Relaxed structures: Pt5Ag6

In Pt5Ag6, one Pt atom in 15 (next to 8 Ag and 4 Pt) was replaced by Al, Pd or Au. All runs used one cell of 33 atoms, in which the atoms and the lattice relaxed.

Al substituting for Pt (next to 8 Ag and 4 Pt) in Pt5Ag6 (Cm), 1 in 15, relaxed in r2SCAN:
33
Lattice="0 -8.3617 0 -7.3456 4.1808 -0.0173 0.5972 0 -8.685" pbc="T T T"
Pt 0.596 0 -8.681
Pt -2.161 -5.565 -8.018
Pt -2.161 -2.797 -8.018
Pt -2.169 0 -8.009
Ag -4.854 -2.791 -7.095
Ag -4.867 0 -7.087
Ag -4.854 2.791 -7.095
Ag -0.257 -6.978 -6.376
Ag -0.257 -1.384 -6.376
Ag -0.259 -4.181 -6.343
Ag -2.905 -1.386 -5.553
Ag -2.905 1.386 -5.553
Ag -2.864 -4.181 -5.512
Ag -5.669 -4.181 -4.733
Ag -5.681 -1.391 -4.717
Ag -5.681 1.391 -4.717
Pt -0.99 -5.717 -3.914
Pt -0.99 -2.644 -3.914
Al -0.845 0 -3.767
Ag -3.759 -5.58 -3.164
Ag -3.759 -2.782 -3.164
Ag -3.739 0 -3.169
Pt -6.48 -2.803 -2.319
Pt -6.495 0 -2.346
Pt -6.48 2.803 -2.319
Ag -1.883 -6.976 -1.588
Ag -1.863 -4.181 -1.648
Ag -1.883 -1.386 -1.588
Pt -4.641 -4.181 -0.782
Pt -4.648 -1.385 -0.774
Pt -4.648 1.385 -0.774
Pt -0.003 -5.564 -0.006
Pt -0.003 -2.798 -0.006

Al substituting for Pt (next to 8 Ag and 4 Pt) in Pt5Ag6 (Cm), 1 in 15, relaxed in PBEsol:
33
Lattice="0 -8.3181 0 -7.2836 4.159 -0.0156 0.5938 0 -8.5672" pbc="T T T"
Pt -2.135 -5.539 -7.891
Pt -2.135 -2.779 -7.891
Pt -2.141 0 -7.889
Ag -4.812 -2.776 -6.998
Ag -4.819 0 -6.992
Ag -4.812 2.776 -6.998
Ag -0.248 -6.94 -6.277
Ag -0.248 -4.159 -6.254
Ag -0.248 -1.378 -6.277
Ag -2.878 -1.379 -5.472
Ag -2.878 1.379 -5.472
Ag -2.853 -4.159 -5.446
Ag -5.627 -4.159 -4.664
Ag -5.627 -1.385 -4.655
Ag -5.627 1.385 -4.655
Pt -0.983 -5.642 -3.864
Pt -0.983 -2.676 -3.864
Al -0.877 0 -3.756
Ag -3.73 -5.549 -3.122
Ag -3.73 -2.769 -3.122
Ag -3.711 0 -3.126
Pt -6.43 -2.787 -2.292
Pt -6.44 0 -2.311
Pt -6.43 2.787 -2.292
Ag -1.864 -6.938 -1.574
Ag -1.855 -4.159 -1.609
Ag -1.864 -1.38 -1.574
Pt -4.596 -4.159 -0.77
Pt -4.599 -1.38 -0.764
Pt -4.599 1.38 -0.764
Pt 0 -5.537 -0.007
Pt 0 -2.781 -0.007
Pt -7.283 4.159 -0.015

Pd substituting for Pt (next to 8 Ag and 4 Pt) in Pt5Ag6 (Cm), 1 in 15, relaxed in r2SCAN:
33
Lattice="0 -8.3951 0 -7.3305 4.1976 -0.0085 0.6062 0 -8.6681" pbc="T T T"
Pt 0.603 -5.595 -8.664
Pt 0.603 -2.8 -8.664
Pt -2.143 -5.598 -8.002
Pt -2.143 -2.797 -8.002
Pt -2.142 0 -8.003
Ag -4.834 -2.801 -7.064
Ag -4.83 0 -7.062
Ag -4.834 2.801 -7.064
Ag -0.246 -6.995 -6.342
Ag -0.244 -4.198 -6.344
Ag -0.246 -1.4 -6.342
Ag -2.874 -4.198 -5.517
Ag -2.873 -1.401 -5.517
Ag -2.873 1.401 -5.517
Ag -5.667 -4.198 -4.691
Ag -5.651 -1.403 -4.701
Ag -5.651 1.403 -4.701
Pt -0.959 -5.59 -3.887
Pt -0.959 -2.806 -3.887
Pd -0.978 0 -3.902
Ag -3.741 -5.599 -3.153
Ag -3.741 -2.796 -3.153
Ag -3.749 0 -3.151
Pt -6.459 -2.798 -2.309
Pt -6.465 0 -2.315
Pt -6.459 2.798 -2.309
Ag -1.864 -6.999 -1.614
Ag -1.874 -4.198 -1.602
Ag -1.864 -1.396 -1.614
Pt -4.643 -4.198 -0.767
Pt -4.638 -1.396 -0.764
Pt -4.638 1.396 -0.764
Pt -0.007 0 0

Pd substituting for Pt (next to 8 Ag and 4 Pt) in Pt5Ag6 (Cm), 1 in 15, relaxed in PBEsol:
33
Lattice="0 -8.3367 0 -7.2713 4.1683 -0.0128 0.596 0 -8.562" pbc="T T T"
Pt -2.126 -5.559 -7.89
Pt -2.126 -2.778 -7.89
Pt -2.125 0 -7.89
Ag -4.799 -2.781 -6.984
Ag -4.795 0 -6.983
Ag -4.799 2.781 -6.984
Ag -0.243 -6.947 -6.257
Ag -0.241 -4.168 -6.259
Ag -0.243 -1.39 -6.257
Ag -2.86 -4.168 -5.454
Ag -2.858 -1.391 -5.453
Ag -2.858 1.391 -5.453
Ag -5.606 -1.392 -4.651
Ag -5.606 1.392 -4.651
Ag -5.62 -4.168 -4.643
Pd -0.976 0 -3.858
Pt -0.961 -5.553 -3.847
Pt -0.961 -2.784 -3.847
Ag -3.716 -5.56 -3.118
Ag -3.716 -2.777 -3.118
Ag -3.721 0 -3.117
Pt -6.414 -2.78 -2.29
Pt -6.419 0 -2.294
Pt -6.414 2.78 -2.29
Ag -1.854 -6.95 -1.592
Ag -1.862 -4.168 -1.582
Ag -1.854 -1.387 -1.592
Pt -4.598 -4.168 -0.762
Pt -4.593 -1.388 -0.76
Pt -4.593 1.388 -0.76
Pt -0.001 -5.556 0
Pt -0.001 -2.78 0
Pt -0.005 0 -0.002

Au substituting for Pt (next to 8 Ag and 4 Pt) in Pt5Ag6 (Cm), 1 in 15, relaxed in r2SCAN:
33
Lattice="0 -8.4061 0 -7.3466 4.203 -0.0099 0.6059 0 -8.682" pbc="T T T"
Pt 0.605 -5.598 -8.678
Pt 0.605 -2.808 -8.678
Pt -2.154 -5.603 -8.012
Pt -2.154 -2.803 -8.012
Pt -2.156 0 -8.018
Ag -4.85 -2.805 -7.081
Ag -4.848 0 -7.075
Ag -4.85 2.805 -7.081
Ag -0.248 -6.998 -6.373
Ag -0.248 -4.203 -6.356
Ag -0.248 -1.408 -6.373
Ag -2.88 -4.203 -5.53
Ag -2.896 -1.411 -5.542
Ag -2.896 1.411 -5.542
Ag -5.657 -4.203 -4.704
Ag -5.669 -1.405 -4.708
Ag -5.669 1.405 -4.708
Pt -0.964 -5.586 -3.892
Pt -0.964 -2.82 -3.892
Au -0.991 0 -3.92
Ag -3.744 -5.607 -3.159
Ag -3.744 -2.799 -3.159
Ag -3.775 0 -3.146
Pt -6.453 -2.796 -2.3
Pt -6.48 0 -2.313
Pt -6.453 2.795 -2.3
Ag -1.867 -7 -1.601
Ag -1.877 -4.203 -1.598
Ag -1.867 -1.406 -1.601
Pt -4.645 -4.203 -0.769
Pt -4.644 -1.399 -0.763
Pt -4.644 1.399 -0.763
Pt -0.002 0 -0.001

Au substituting for Pt (next to 8 Ag and 4 Pt) in Pt5Ag6 (Cm), 1 in 15, relaxed in PBEsol:
33
Lattice="0 -8.3514 0 -7.2826 4.1757 -0.0132 0.5965 0 -8.5753" pbc="T T T"
Pt -6.685 -1.387 -8.588
Pt -6.685 1.387 -8.588
Pt -2.132 -5.567 -7.899
Pt -2.132 -2.784 -7.899
Pt -2.134 0 -7.904
Ag -4.81 -2.787 -7
Ag -4.809 0 -6.995
Ag -4.81 2.787 -7
Ag -0.243 -6.953 -6.285
Ag -0.243 -4.176 -6.271
Ag -0.243 -1.398 -6.285
Ag -2.864 -4.176 -5.466
Ag -2.878 -1.401 -5.476
Ag -2.878 1.401 -5.476
Ag -5.611 -4.176 -4.654
Ag -5.62 -1.396 -4.657
Ag -5.62 1.396 -4.657
Pt -0.965 -5.55 -3.852
Pt -0.965 -2.801 -3.852
Au -0.99 0 -3.877
Ag -3.717 -5.57 -3.123
Ag -3.717 -2.782 -3.123
Ag -3.743 0 -3.114
Pt -6.405 -2.778 -2.279
Pt -6.429 0 -2.292
Pt -6.405 2.778 -2.279
Ag -1.855 -6.955 -1.581
Ag -1.864 -4.176 -1.578
Ag -1.855 -1.396 -1.581
Pt -4.597 -4.176 -0.763
Pt -4.596 -1.39 -0.758
Pt -4.596 1.39 -0.758
Pt -0.001 0 -0.003
